Relaxed structures: Pt6Pd2Cu

The amount of Ir in Pt6Pd2Cu was varied, by putting it in place of one Pt atom (next to 3 Pd and 9 Pt) in cells of 36 and 9 atoms. In each cell the atoms and the lattice relaxed.

Pt6Pd2Cu (P-6m2), relaxed in rVV10 (VASP):
{"group": "P-6m2", "cell": {"a": 2.776, "c": 21.52}, "sites": [["Cu", "1a", 0, 0, 0], ["Pd", "2i", "2/3", "1/3", 0.3271], ["Pt", "2g", 0, 0, 0.2156], ["Pt", "2g", 0, 0, 0.4379], ["Pt", "2i", "2/3", "1/3", 0.1008]]}

Pt6Pd2Cu (P-6m2), relaxed in r2SCAN+rVV10 (VASP):
{"group": "P-6m2", "cell": {"a": 2.714, "c": 21.076}, "sites": [["Cu", "1a", 0, 0, 0], ["Pd", "2i", "2/3", "1/3", 0.327], ["Pt", "2g", 0, 0, 0.2154], ["Pt", "2g", 0, 0, 0.438], ["Pt", "2i", "2/3", "1/3", 0.1007]]}

Pt6Pd2Cu (P-6m2), relaxed in r2SCAN+D3(BJ)+SOC (our DFT code):
{"group": "P-6m2", "cell": {"a": 2.709, "c": 20.947}, "sites": [["Cu", "1a", 0, 0, 0], ["Pd", "2i", "2/3", "1/3", 0.3271], ["Pt", "2g", 0, 0, 0.2153], ["Pt", "2g", 0, 0, 0.4379], ["Pt", "2i", "2/3", "1/3", 0.1008]]}

Ir substituting for Pt (next to 3 Pd and 9 Pt) in Pt6Pd2Cu (P-6m2), 4.17% Ir, relaxed in r2SCAN (our DFT code):
{"group": "P3m1", "cell": {"a": 5.445, "c": 21.011}, "sites": [["Cu", "1a", 0, 0, 0.0007], ["Cu", "3d", 0.5017, 0.0033, 0.0006], ["Ir", "1a", 0, 0, 0.2152], ["Pd", "1b", "1/3", "2/3", 0.3273], ["Pd", "1b", "1/3", "2/3", 0.6727], ["Pd", "3d", 0.3314, 0.1657, 0.3258], ["Pd", "3d", 0.3332, 0.1666, 0.6726], ["Pt", "1a", 0, 0, 0.4373], ["Pt", "1a", 0, 0, 0.5615], ["Pt", "1a", 0, 0, 0.7845], ["Pt", "1b", "1/3", "2/3", 0.1004], ["Pt", "1b", "1/3", "2/3", 0.9], ["Pt", "3d", 0, 0.5, 0.4374], ["Pt", "3d", 0.0001, 0.5001, 0.7846], ["Pt", "3d", 0.0002, 0.5001, 0.2157], ["Pt", "3d", 0.3327, 0.1663, 0.1026], ["Pt", "3d", 0.3332, 0.1666, 0.8994], ["Pt", "3d", 0.5, 0.0001, 0.5615]]}

Ir substituting for Pt (next to 3 Pd and 9 Pt) in Pt6Pd2Cu (P-6m2), 4.17% Ir, relaxed in PBEsol (our DFT code):
{"group": "P3m1", "cell": {"a": 5.42, "c": 20.808}, "sites": [["Cu", "1a", 0, 0, 0.0007], ["Cu", "3d", 0.5013, 0.0027, 0.0006], ["Ir", "1a", 0, 0, 0.2155], ["Pd", "1b", "1/3", "2/3", 0.3274], ["Pd", "1b", "1/3", "2/3", 0.6726], ["Pd", "3d", 0.3314, 0.1657, 0.326], ["Pd", "3d", 0.3332, 0.1666, 0.6725], ["Pt", "1a", 0, 0, 0.4371], ["Pt", "1a", 0, 0, 0.5618], ["Pt", "1a", 0, 0, 0.7843], ["Pt", "1b", "1/3", "2/3", 0.1012], ["Pt", "1b", "1/3", "2/3", 0.8992], ["Pt", "3d", 0.0001, 0.5, 0.7843], ["Pt", "3d", 0.0002, 0.5001, 0.216], ["Pt", "3d", 0.3328, 0.1664, 0.1032], ["Pt", "3d", 0.3332, 0.1666, 0.8987], ["Pt", "3d", 0.5, 0, 0.4372], ["Pt", "3d", 0.5, 0.0001, 0.5618]]}

Ir substituting for Pt (next to 3 Pd and 9 Pt) in Pt6Pd2Cu (P-6m2), 4.17% Ir, relaxed in r2SCAN+D3(BJ)+SOC (our DFT code):
{"group": "P3m1", "cell": {"a": 5.425, "c": 20.837}, "sites": [["Cu", "1a", 0, 0, 0.0006], ["Cu", "3d", 0.5013, 0.0026, 0.0005], ["Ir", "1a", 0, 0, 0.2149], ["Pd", "1b", "1/3", "2/3", 0.3273], ["Pd", "1b", "1/3", "2/3", 0.6727], ["Pd", "3d", 0.3317, 0.1659, 0.3259], ["Pd", "3d", 0.3333, 0.1666, 0.6727], ["Pt", "1a", 0, 0, 0.4373], ["Pt", "1a", 0, 0, 0.5618], ["Pt", "1a", 0, 0, 0.7847], ["Pt", "1b", "1/3", "2/3", 0.1006], ["Pt", "1b", "1/3", "2/3", 0.8996], ["Pt", "3d", 0.0001, 0.5, 0.7846], ["Pt", "3d", 0.0002, 0.5001, 0.2156], ["Pt", "3d", 0.3328, 0.1664, 0.1024], ["Pt", "3d", 0.3333, 0.1666, 0.8992], ["Pt", "3d", 0.5, 0.0001, 0.5618], ["Pt", "3d", 0.5001, 0.0001, 0.4374]]}

Ir substituting for Pt (next to 3 Pd and 9 Pt) in Pt6Pd2Cu (P-6m2), 4.17% Ir, relaxed in HSE06 (our DFT code):
{"group": "P3m1", "cell": {"a": 5.417, "c": 21.12}, "sites": [["Cu", "1a", 0, 0, 0.0004], ["Cu", "3d", 0.5008, 0.0016, 0.0003], ["Ir", "1a", 0, 0, 0.2157], ["Pd", "1b", "1/3", "2/3", 0.3279], ["Pd", "1b", "1/3", "2/3", 0.6723], ["Pd", "3d", 0.3323, 0.1662, 0.327], ["Pd", "3d", 0.3331, 0.1666, 0.672], ["Pt", "1a", 0, 0, 0.4383], ["Pt", "1a", 0, 0, 0.5608], ["Pt", "1a", 0, 0, 0.7837], ["Pt", "1b", "1/3", "2/3", 0.1019], ["Pt", "1b", "1/3", "2/3", 0.8983], ["Pt", "3d", 0.3331, 0.1666, 0.1031], ["Pt", "3d", 0.3333, 0.1666, 0.8979], ["Pt", "3d", 0.5, 0, 0.4387], ["Pt", "3d", 0.5, 0, 0.7838], ["Pt", "3d", 0.5, 0.0001, 0.5609], ["Pt", "3d", 0.5002, 0.0004, 0.2164]]}

Ir substituting for Pt (next to 3 Pd and 9 Pt) in Pt6Pd2Cu (P-6m2), 16.7% Ir, relaxed in r2SCAN (our DFT code):
9
Lattice="2.7198 0 0 -1.3599 2.3554 0 0 0 20.9218" pbc="T T T"
Cu 0 1.57 0.06
Pt 0 0 2.21
Ir 0 1.57 4.492
Pd 0 0 6.745
Pt 0 1.57 9.103
Pt 0 1.57 11.726
Pd 0 0 14.07
Pt 0 1.57 16.427
Pt 0 0 18.854

Ir substituting for Pt (next to 3 Pd and 9 Pt) in Pt6Pd2Cu (P-6m2), 16.7% Ir, relaxed in PBEsol (our DFT code):
9
Lattice="2.7075 0 0 -1.3538 2.3448 0 0 0 20.7388" pbc="T T T"
Cu 0 1.563 0.052
Pt 0 0 2.193
Ir 0 1.563 4.462
Pd 0 0 6.697
Pt 0 1.563 9.024
Pt 0 1.563 11.632
Pd 0 0 13.947
Pt 0 1.563 16.278
Pt 0 0 18.67

Ir substituting for Pt (next to 3 Pd and 9 Pt) in Pt6Pd2Cu (P-6m2), 16.7% Ir, relaxed in rVV10 (VASP):
9
Lattice="2.7765 0 0 -1.3882 2.4045 0 0 0 21.3122" pbc="T T T"
Cu 0 1.603 0.06
Pt 0 0 2.252
Ir 0 1.603 4.584
Pd 0 0 6.874
Pt 0 1.603 9.27
Pt 0 1.603 11.948
Pd 0 0 14.333
Pt 0 1.603 16.729
Pt 0 0 19.201

Ir substituting for Pt (next to 3 Pd and 9 Pt) in Pt6Pd2Cu (P-6m2), 16.7% Ir, relaxed in r2SCAN+D3(BJ)+SOC (our DFT code):
9
Lattice="2.7091 0 0 -1.3545 2.3461 0 0 0 20.778" pbc="T T T"
Cu 0 1.564 0.05
Pt 0 0 2.18
Ir 0 1.564 4.461
Pd 0 0 6.713
Pt 0 1.564 9.048
Pt 0 1.564 11.654
Pd 0 0 13.976
Pt 0 1.564 16.315
Pt 0 0 18.715

Ir substituting for Pt (next to 3 Pd and 9 Pt) in Pt6Pd2Cu (P-6m2), 16.7% Ir, relaxed in HSE06 (our DFT code):
9
Lattice="2.705 0 0 -1.3525 2.3426 0 0 0 21.0038" pbc="T T T"
Cu 0 1.562 0.046
Pt 0 0 2.241
Ir 0 1.562 4.544
Pd 0 0 6.804
Pt 0 1.562 9.169
Pt 0 1.562 11.758
Pd 0 0 14.105
Pt 0 1.562 16.463
Pt 0 0 18.886
